Crystal record: Hf3ZrSe6Te2 (Cm)

The starting structure is that of HfSe2 (P-3m1), with 1/4 of the Hf replaced by Zr and 1/4 of the Se replaced by Te in one ordered arrangement.

r2SCAN+D3(BJ): meta-GGA DFT (our DFT code), gave the structure
HSE06+D3: hybrid DFT (VASP), relaxed for itself
rVV10: plane-wave DFT (our DFT code), relaxed for itself
HISS+SOC: hybrid DFT (our DFT code), at the r2SCAN+D3(BJ) geometry

Computing times, on virtual CPUs of a shared AMD EPYC server
Method | k-points | One run
r2SCAN+D3(BJ) (our DFT code) | 8×8×8 | 2.7 min on 8 CPUs
r2SCAN+D3(BJ) (VASP) | 8×8×8 | not given
rVV10 (our DFT code) | 8×8×8 | 1.8 min on 6 CPUs
r2SCAN (our DFT code) | 8×8×8 | 3.1 min on 8 CPUs
HSE06+D3 (VASP) | 3×3×3 | not given
HISS+SOC (our DFT code) | 4×4×4 | 9 min on 16 CPUs
One run is the wall time to compute the 12-atom cell from scratch, at fixed geometry with those k-points, plus any analysis of its bands, orbitals and charges, which differs between methods. Semilocal runs correct the energies, forces and stresses of HSE06+D3 (VASP) and HISS+SOC (our DFT code) for a coarse k-mesh, and a single run's time leaves them out.

HSE06+D3 (VASP): In tests on layered crystals, this functional mostly had a layer's own lattice within 1%, but put the layers 2 to 3% too far apart. HISS is a doubly range-separated hybrid on PBE, with exact exchange only at middle range. The HSE06+D3 k-mesh is coarse, which can put its gap about 0.1 eV off. The density of states is a broadened average over interpolated bands, and can be 20% or more from the value at the Fermi level itself.

The crystal is monoclinic (Cm). Its primitive cell in POSCAR format:
Hf3ZrSe6Te2
1.0
0 -3.8141 0
-7.2013 1.9071 0.0311
-1.2274 1.9071 -11.7551
Se Zr Te Hf
6 1 2 3
Direct
0.6196 0.2626 0.9766
0.1235 0.0184 0.2285
0.8845 0.4921 0.2768
0.6255 0.7709 0.4801
0.3826 0.2458 0.5193
0.1228 0.5201 0.7255
0.5035 0.2592 0.7478
0.3624 0.7054 0.0194
0.8603 0.9572 0.7634
0.0057 0.0067 0.0047
0.5066 0.7557 0.2576
0.0031 0.5058 0.5003

Property | Method and value
Band gap (eV) | r2SCAN+D3(BJ) gives 0.14, HSE06+D3 gives 0.47, rVV10 gives 0.00, HISS+SOC gives 0.48
Formation energy (eV/atom) | r2SCAN+D3(BJ) gives −1.413, rVV10 gives −1.153
Volume per atom (Å³) | r2SCAN+D3(BJ) gives 26.92, HSE06+D3 gives 27.14, rVV10 gives 27.41
Density of states within 0.4 eV of E_F (states/eV per atom) | rVV10 gives 0.19

The r2SCAN+D3(BJ) gap is so narrow that the bands may be crossed or inverted.